Relaxed structures: Hg4SeTe3

A uniaxial stress strained Hg4SeTe3 along [0001]. Positive strain is tensile. Indices refer to the conventional cell of the ordered crystal (R3m). On the cubic axes of the simpler crystal in which Se and Te aren't told apart, [0001] is of the type <111>. The atoms and the rest of the lattice relaxed, so that the only stress is the imposed one.

Hg4SeTe3 (R3m), -0.5% uniaxial strain along [0001], relaxed in PBE (Quantum ESPRESSO):
{"group": "R3m", "cell": {"a": 4.654, "c": 45.23}, "sites": [["Hg", "3a", 0, 0, 0.0032], ["Hg", "3a", 0, 0, 0.2512], ["Hg", "3a", 0, 0, 0.499], ["Hg", "3a", 0, 0, 0.7464], ["Se", "3a", 0, 0, 0.063], ["Te", "3a", 0, 0, 0.3145], ["Te", "3a", 0, 0, 0.5624], ["Te", "3a", 0, 0, 0.8103]]}

Hg4SeTe3 (R3m), +0.5% uniaxial strain along [0001], relaxed in PBE (Quantum ESPRESSO):
{"group": "R3m", "cell": {"a": 4.641, "c": 45.685}, "sites": [["Hg", "3a", 0, 0, 0.0034], ["Hg", "3a", 0, 0, 0.2514], ["Hg", "3a", 0, 0, 0.4992], ["Hg", "3a", 0, 0, 0.7467], ["Se", "3a", 0, 0, 0.0627], ["Te", "3a", 0, 0, 0.3143], ["Te", "3a", 0, 0, 0.5622], ["Te", "3a", 0, 0, 0.8101]]}

Hg4SeTe3 (R3m), +1% uniaxial strain along [0001], relaxed in PBE (Quantum ESPRESSO):
{"group": "R3m", "cell": {"a": 4.635, "c": 45.912}, "sites": [["Hg", "3a", 0, 0, 0.2532], ["Hg", "3a", 0, 0, 0.5007], ["Hg", "3a", 0, 0, 0.7485], ["Hg", "3a", 0, 0, 0.9965], ["Se", "3a", 0, 0, 0.9374], ["Te", "3a", 0, 0, 0.19], ["Te", "3a", 0, 0, 0.4379], ["Te", "3a", 0, 0, 0.6858]]}

Hg4SeTe3 (R3m), +1% uniaxial strain along [0001], other dimensions held, relaxed in PBE (Quantum ESPRESSO):
{"group": "R3m", "cell": {"a": 4.649, "c": 45.912}, "sites": [["Hg", "3a", 0, 0, 0.0034], ["Hg", "3a", 0, 0, 0.2515], ["Hg", "3a", 0, 0, 0.4993], ["Hg", "3a", 0, 0, 0.7468], ["Se", "3a", 0, 0, 0.0626], ["Te", "3a", 0, 0, 0.3142], ["Te", "3a", 0, 0, 0.5621], ["Te", "3a", 0, 0, 0.8101]]}
